Relaxed structures: In3GaAs3Sb

A uniaxial stress strained In3GaAs3Sb along [001]. Positive strain is tensile. Indices refer to the conventional cell of the ordered crystal (Pm). The atoms and the rest of the lattice relaxed, so that the only stress is the imposed one.

In3GaAs3Sb (Pm), relaxed in SOGGA11 (VASP):
{"group": "Pm", "cell": {"a": 7.521, "b": 4.328, "c": 7.545, "beta": 109.38}, "sites": [["As", "1a", 0.3792, 0, 0.1345], ["As", "1a", 0.8849, 0, 0.6095], ["As", "1b", 0.3562, 0.5, 0.6216], ["Ga", "1b", 0.0042, 0.5, 0.5098], ["In", "1a", 0.0108, 0, 0.983], ["In", "1a", 0.502, 0, 0.5092], ["In", "1b", 0.4839, 0.5, 0.9948], ["Sb", "1b", 0.8787, 0.5, 0.1376]]}

In3GaAs3Sb (Pm), relaxed in HISS+SOC (our DFT code):
{"group": "Pm", "cell": {"a": 7.413, "b": 4.297, "c": 7.431, "beta": 109.44}, "sites": [["As", "1a", 0.3765, 0, 0.1264], ["As", "1a", 0.8838, 0, 0.6152], ["As", "1b", 0.3613, 0.5, 0.6217], ["Ga", "1b", 0.0053, 0.5, 0.5111], ["In", "1a", 0.007, 0, 0.99], ["In", "1a", 0.4983, 0, 0.5008], ["In", "1b", 0.4877, 0.5, 0.9965], ["Sb", "1b", 0.8801, 0.5, 0.1384]]}

In3GaAs3Sb (Pm), -1.5% uniaxial strain along [001], relaxed in r2SCAN (our DFT code):
{"group": "Pm", "cell": {"a": 7.402, "b": 4.34, "c": 7.486, "beta": 108.76}, "sites": [["As", "1a", 0.1266, 0, 0.376], ["As", "1a", 0.6146, 0, 0.884], ["As", "1b", 0.6196, 0.5, 0.3591], ["Ga", "1b", 0.5129, 0.5, 0.006], ["In", "1a", 0.5032, 0, 0.5006], ["In", "1a", 0.9897, 0, 0.0094], ["In", "1b", 0.995, 0.5, 0.487], ["Sb", "1b", 0.1385, 0.5, 0.8779]]}

In3GaAs3Sb (Pm), -1.5% uniaxial strain along [001], relaxed in PBEsol (our DFT code):
{"group": "Pm", "cell": {"a": 7.371, "b": 4.326, "c": 7.453, "beta": 108.69}, "sites": [["As", "1a", 0.1267, 0, 0.376], ["As", "1a", 0.6142, 0, 0.8837], ["As", "1b", 0.6193, 0.5, 0.3594], ["Ga", "1b", 0.5135, 0.5, 0.0059], ["In", "1a", 0.5034, 0, 0.5009], ["In", "1a", 0.9895, 0, 0.0091], ["In", "1b", 0.9948, 0.5, 0.4871], ["Sb", "1b", 0.1387, 0.5, 0.8778]]}

In3GaAs3Sb (Pm), -1.5% uniaxial strain along [001], relaxed in SOGGA11 (VASP):
{"group": "Pm", "cell": {"a": 7.433, "b": 4.354, "c": 7.517, "beta": 108.64}, "sites": [["As", "1a", 0.1346, 0, 0.379], ["As", "1a", 0.6133, 0, 0.8905], ["As", "1b", 0.6144, 0.5, 0.3555], ["Ga", "1b", 0.5099, 0.5, 0.0048], ["In", "1a", 0.5125, 0, 0.51], ["In", "1a", 0.9901, 0, 0.0123], ["In", "1b", 0.9899, 0.5, 0.4772], ["Sb", "1b", 0.1354, 0.5, 0.8708]]}

In3GaAs3Sb (Pm), -1.5% uniaxial strain along [001], relaxed in HSE06 (our DFT code) (doubtful: the k-mesh, or the interpolation on it, may be too coarse):
{"group": "Pm", "cell": {"a": 7.407, "b": 4.346, "c": 7.474, "beta": 108.98}, "sites": [["As", "1a", 0.1263, 0, 0.3763], ["As", "1a", 0.614, 0, 0.8832], ["As", "1b", 0.6205, 0.5, 0.3601], ["Ga", "1b", 0.5122, 0.5, 0.0055], ["In", "1a", 0.5025, 0, 0.4993], ["In", "1a", 0.9902, 0, 0.0084], ["In", "1b", 0.9966, 0.5, 0.488], ["Sb", "1b", 0.1376, 0.5, 0.8792]]}

In3GaAs3Sb (Pm), -1.5% uniaxial strain along [001], relaxed in HISS+SOC (our DFT code):
{"group": "Pm", "cell": {"a": 7.322, "b": 4.307, "c": 7.415, "beta": 108.69}, "sites": [["As", "1a", 0.1265, 0, 0.3761], ["As", "1a", 0.6156, 0, 0.8844], ["As", "1b", 0.6197, 0.5, 0.3602], ["Ga", "1b", 0.5114, 0.5, 0.0055], ["In", "1a", 0.5028, 0, 0.5007], ["In", "1a", 0.9912, 0, 0.009], ["In", "1b", 0.9956, 0.5, 0.4868], ["Sb", "1b", 0.1373, 0.5, 0.8773]]}

In3GaAs3Sb (Pm), -0.75% uniaxial strain along [001], relaxed in r2SCAN (our DFT code):
{"group": "Pm", "cell": {"a": 7.459, "b": 4.328, "c": 7.491, "beta": 109.11}, "sites": [["As", "1a", 0.1269, 0, 0.3761], ["As", "1a", 0.6149, 0, 0.884], ["As", "1b", 0.6204, 0.5, 0.3596], ["Ga", "1b", 0.5127, 0.5, 0.006], ["In", "1a", 0.5024, 0, 0.4999], ["In", "1a", 0.9888, 0, 0.0088], ["In", "1b", 0.9948, 0.5, 0.487], ["Sb", "1b", 0.1391, 0.5, 0.8786]]}

In3GaAs3Sb (Pm), -0.75% uniaxial strain along [001], relaxed in PBEsol (our DFT code):
{"group": "Pm", "cell": {"a": 7.427, "b": 4.314, "c": 7.458, "beta": 109.04}, "sites": [["As", "1a", 0.127, 0, 0.3761], ["As", "1a", 0.6145, 0, 0.8837], ["As", "1b", 0.6202, 0.5, 0.3599], ["Ga", "1b", 0.5132, 0.5, 0.0059], ["In", "1a", 0.5026, 0, 0.5002], ["In", "1a", 0.9886, 0, 0.0085], ["In", "1b", 0.9946, 0.5, 0.4872], ["Sb", "1b", 0.1393, 0.5, 0.8786]]}

In3GaAs3Sb (Pm), -0.75% uniaxial strain along [001], relaxed in SOGGA11 (VASP):
{"group": "Pm", "cell": {"a": 7.489, "b": 4.341, "c": 7.519, "beta": 109.01}, "sites": [["As", "1a", 0.1344, 0, 0.3792], ["As", "1a", 0.6108, 0, 0.8869], ["As", "1b", 0.6187, 0.5, 0.3556], ["Ga", "1b", 0.5099, 0.5, 0.0043], ["In", "1a", 0.5107, 0, 0.5052], ["In", "1a", 0.9859, 0, 0.0117], ["In", "1b", 0.993, 0.5, 0.4815], ["Sb", "1b", 0.1366, 0.5, 0.8756]]}

In3GaAs3Sb (Pm), -0.75% uniaxial strain along [001], relaxed in HSE06 (our DFT code):
{"group": "Pm", "cell": {"a": 7.464, "b": 4.328, "c": 7.496, "beta": 109.17}, "sites": [["As", "1a", 0.1268, 0, 0.3761], ["As", "1a", 0.6152, 0, 0.8835], ["As", "1b", 0.6207, 0.5, 0.3604], ["Ga", "1b", 0.5125, 0.5, 0.0059], ["In", "1a", 0.5022, 0, 0.4998], ["In", "1a", 0.9891, 0, 0.0087], ["In", "1b", 0.9949, 0.5, 0.4872], ["Sb", "1b", 0.1385, 0.5, 0.8784]]}

In3GaAs3Sb (Pm), -0.75% uniaxial strain along [001], relaxed in HISS+SOC (our DFT code):
{"group": "Pm", "cell": {"a": 7.377, "b": 4.302, "c": 7.413, "beta": 109.07}, "sites": [["As", "1a", 0.1265, 0, 0.3761], ["As", "1a", 0.6149, 0, 0.8838], ["As", "1b", 0.6211, 0.5, 0.3608], ["Ga", "1b", 0.5113, 0.5, 0.0055], ["In", "1a", 0.5018, 0, 0.4991], ["In", "1a", 0.99, 0, 0.0079], ["In", "1b", 0.9964, 0.5, 0.4876], ["Sb", "1b", 0.1379, 0.5, 0.8791]]}

In3GaAs3Sb (Pm), +0.75% uniaxial strain along [001], relaxed in r2SCAN (our DFT code):
{"group": "Pm", "cell": {"a": 7.5, "b": 4.305, "c": 7.571, "beta": 109.77}, "sites": [["As", "1a", 0.3762, 0, 0.1275], ["As", "1a", 0.884, 0, 0.6154], ["As", "1b", 0.3606, 0.5, 0.622], ["Ga", "1b", 0.006, 0.5, 0.5122], ["In", "1a", 0.0075, 0, 0.9872], ["In", "1a", 0.4986, 0, 0.5008], ["In", "1b", 0.4871, 0.5, 0.9944], ["Sb", "1b", 0.8799, 0.5, 0.1404]]}

In3GaAs3Sb (Pm), +0.75% uniaxial strain along [001], relaxed in PBEsol (our DFT code):
{"group": "Pm", "cell": {"a": 7.467, "b": 4.29, "c": 7.539, "beta": 109.72}, "sites": [["As", "1a", 0.3763, 0, 0.1275], ["As", "1a", 0.8837, 0, 0.6151], ["As", "1b", 0.3609, 0.5, 0.6219], ["Ga", "1b", 0.0058, 0.5, 0.5126], ["In", "1a", 0.0073, 0, 0.987], ["In", "1a", 0.4988, 0, 0.5009], ["In", "1b", 0.4873, 0.5, 0.9942], ["Sb", "1b", 0.88, 0.5, 0.1407]]}

In3GaAs3Sb (Pm), +0.75% uniaxial strain along [001], relaxed in SOGGA11 (VASP):
{"group": "Pm", "cell": {"a": 7.522, "b": 4.315, "c": 7.602, "beta": 109.75}, "sites": [["As", "1a", 0.3793, 0, 0.1346], ["As", "1a", 0.8835, 0, 0.6085], ["As", "1b", 0.3568, 0.5, 0.624], ["Ga", "1b", 0.004, 0.5, 0.5097], ["In", "1a", 0.0099, 0, 0.9806], ["In", "1a", 0.4995, 0, 0.5078], ["In", "1b", 0.4857, 0.5, 0.9962], ["Sb", "1b", 0.8813, 0.5, 0.1386]]}

In3GaAs3Sb (Pm), +0.75% uniaxial strain along [001], relaxed in HSE06 (our DFT code):
{"group": "Pm", "cell": {"a": 7.505, "b": 4.306, "c": 7.576, "beta": 109.81}, "sites": [["As", "1a", 0.3762, 0, 0.1274], ["As", "1a", 0.8836, 0, 0.6158], ["As", "1b", 0.3614, 0.5, 0.6223], ["Ga", "1b", 0.0058, 0.5, 0.5121], ["In", "1a", 0.0075, 0, 0.9875], ["In", "1a", 0.4986, 0, 0.5007], ["In", "1b", 0.4873, 0.5, 0.9945], ["Sb", "1b", 0.8797, 0.5, 0.1398]]}

In3GaAs3Sb (Pm), +0.75% uniaxial strain along [001], relaxed in HISS+SOC (our DFT code):
{"group": "Pm", "cell": {"a": 7.414, "b": 4.287, "c": 7.489, "beta": 109.76}, "sites": [["As", "1a", 0.3767, 0, 0.1269], ["As", "1a", 0.8838, 0, 0.6154], ["As", "1b", 0.3616, 0.5, 0.6226], ["Ga", "1b", 0.0051, 0.5, 0.5106], ["In", "1a", 0.0065, 0, 0.9892], ["In", "1a", 0.4975, 0, 0.5001], ["In", "1b", 0.4878, 0.5, 0.9964], ["Sb", "1b", 0.8809, 0.5, 0.1389]]}

In3GaAs3Sb (Pm), +1.5% uniaxial strain along [001], relaxed in r2SCAN (our DFT code):
{"group": "Pm", "cell": {"a": 7.504, "b": 4.295, "c": 7.628, "beta": 110.09}, "sites": [["As", "1a", 0.3763, 0, 0.1277], ["As", "1a", 0.8841, 0, 0.6156], ["As", "1b", 0.3611, 0.5, 0.6228], ["Ga", "1b", 0.0059, 0.5, 0.512], ["In", "1a", 0.0069, 0, 0.9865], ["In", "1a", 0.498, 0, 0.5001], ["In", "1b", 0.4871, 0.5, 0.9942], ["Sb", "1b", 0.8806, 0.5, 0.1411]]}

In3GaAs3Sb (Pm), +1.5% uniaxial strain along [001], relaxed in PBEsol (our DFT code):
{"group": "Pm", "cell": {"a": 7.471, "b": 4.279, "c": 7.595, "beta": 110.05}, "sites": [["As", "1a", 0.3765, 0, 0.1277], ["As", "1a", 0.8837, 0, 0.6154], ["As", "1b", 0.3613, 0.5, 0.6227], ["Ga", "1b", 0.0057, 0.5, 0.5124], ["In", "1a", 0.0067, 0, 0.9863], ["In", "1a", 0.4981, 0, 0.5001], ["In", "1b", 0.4873, 0.5, 0.994], ["Sb", "1b", 0.8808, 0.5, 0.1413]]}

In3GaAs3Sb (Pm), +1.5% uniaxial strain along [001], relaxed in SOGGA11 (VASP):
{"group": "Pm", "cell": {"a": 7.522, "b": 4.303, "c": 7.659, "beta": 110.11}, "sites": [["As", "1a", 0.3794, 0, 0.1346], ["As", "1a", 0.8825, 0, 0.6082], ["As", "1b", 0.3574, 0.5, 0.6257], ["Ga", "1b", 0.0039, 0.5, 0.5097], ["In", "1a", 0.009, 0, 0.979], ["In", "1a", 0.4974, 0, 0.5063], ["In", "1b", 0.4869, 0.5, 0.9968], ["Sb", "1b", 0.8834, 0.5, 0.1398]]}

In3GaAs3Sb (Pm), +1.5% uniaxial strain along [001], relaxed in HSE06 (our DFT code):
{"group": "Pm", "cell": {"a": 7.508, "b": 4.295, "c": 7.633, "beta": 110.12}, "sites": [["As", "1a", 0.3763, 0, 0.1276], ["As", "1a", 0.8836, 0, 0.6161], ["As", "1b", 0.3618, 0.5, 0.623], ["Ga", "1b", 0.0058, 0.5, 0.5118], ["In", "1a", 0.0069, 0, 0.9868], ["In", "1a", 0.4979, 0, 0.5], ["In", "1b", 0.4873, 0.5, 0.9943], ["Sb", "1b", 0.8803, 0.5, 0.1404]]}

In3GaAs3Sb (Pm), +1.5% uniaxial strain along [001], relaxed in HISS+SOC (our DFT code):
{"group": "Pm", "cell": {"a": 7.414, "b": 4.278, "c": 7.545, "beta": 110.06}, "sites": [["As", "1a", 0.3771, 0, 0.1272], ["As", "1a", 0.8837, 0, 0.6158], ["As", "1b", 0.3619, 0.5, 0.6233], ["Ga", "1b", 0.0047, 0.5, 0.5103], ["In", "1a", 0.006, 0, 0.9885], ["In", "1a", 0.4968, 0, 0.4994], ["In", "1b", 0.4879, 0.5, 0.9962], ["Sb", "1b", 0.8818, 0.5, 0.1395]]}

In3GaAs3Sb (Pm), +1.5% uniaxial strain along [001], other dimensions held, relaxed in r2SCAN (our DFT code):
{"group": "Pm", "cell": {"a": 7.508, "b": 4.316, "c": 7.628, "beta": 109.71}, "sites": [["As", "1a", 0.3762, 0, 0.1273], ["As", "1a", 0.8841, 0, 0.616], ["As", "1b", 0.3611, 0.5, 0.6226], ["Ga", "1b", 0.0061, 0.5, 0.5121], ["In", "1a", 0.007, 0, 0.9869], ["In", "1a", 0.4981, 0, 0.4998], ["In", "1b", 0.4871, 0.5, 0.9941], ["Sb", "1b", 0.8804, 0.5, 0.1411]]}

In3GaAs3Sb (Pm), +1.5% uniaxial strain along [001], other dimensions held, relaxed in PBEsol (our DFT code):
{"group": "Pm", "cell": {"a": 7.475, "b": 4.301, "c": 7.595, "beta": 109.65}, "sites": [["As", "1a", 0.3763, 0, 0.1274], ["As", "1a", 0.8838, 0, 0.6158], ["As", "1b", 0.3613, 0.5, 0.6225], ["Ga", "1b", 0.0058, 0.5, 0.5125], ["In", "1a", 0.0068, 0, 0.9867], ["In", "1a", 0.4982, 0, 0.4999], ["In", "1b", 0.4873, 0.5, 0.9939], ["Sb", "1b", 0.8805, 0.5, 0.1413]]}

In3GaAs3Sb (Pm), +1.5% uniaxial strain along [001], other dimensions held, relaxed in SOGGA11 (VASP):
{"group": "Pm", "cell": {"a": 7.533, "b": 4.328, "c": 7.659, "beta": 109.65}, "sites": [["As", "1a", 0.379, 0, 0.133], ["As", "1a", 0.8832, 0, 0.6101], ["As", "1b", 0.3576, 0.5, 0.6241], ["Ga", "1b", 0.0043, 0.5, 0.511], ["In", "1a", 0.0091, 0, 0.981], ["In", "1a", 0.498, 0, 0.5049], ["In", "1b", 0.4864, 0.5, 0.9951], ["Sb", "1b", 0.8824, 0.5, 0.1409]]}

In3GaAs3Sb (Pm), +1.5% uniaxial strain along [001], other dimensions held, relaxed in HSE06 (our DFT code):
{"group": "Pm", "cell": {"a": 7.513, "b": 4.316, "c": 7.633, "beta": 109.76}, "sites": [["As", "1a", 0.3762, 0, 0.1273], ["As", "1a", 0.8837, 0, 0.6164], ["As", "1b", 0.3618, 0.5, 0.6228], ["Ga", "1b", 0.0059, 0.5, 0.5119], ["In", "1a", 0.007, 0, 0.9872], ["In", "1a", 0.498, 0, 0.4998], ["In", "1b", 0.4872, 0.5, 0.9942], ["Sb", "1b", 0.8801, 0.5, 0.1404]]}

In3GaAs3Sb (Pm), +1.5% uniaxial strain along [001], other dimensions held, relaxed in HISS+SOC (our DFT code):
{"group": "Pm", "cell": {"a": 7.427, "b": 4.297, "c": 7.545, "beta": 109.71}, "sites": [["As", "1a", 0.3771, 0, 0.1269], ["As", "1a", 0.8835, 0, 0.6159], ["As", "1b", 0.3616, 0.5, 0.6231], ["Ga", "1b", 0.0048, 0.5, 0.5104], ["In", "1a", 0.0064, 0, 0.9888], ["In", "1a", 0.4968, 0, 0.4994], ["In", "1b", 0.4881, 0.5, 0.9961], ["Sb", "1b", 0.8817, 0.5, 0.1394]]}
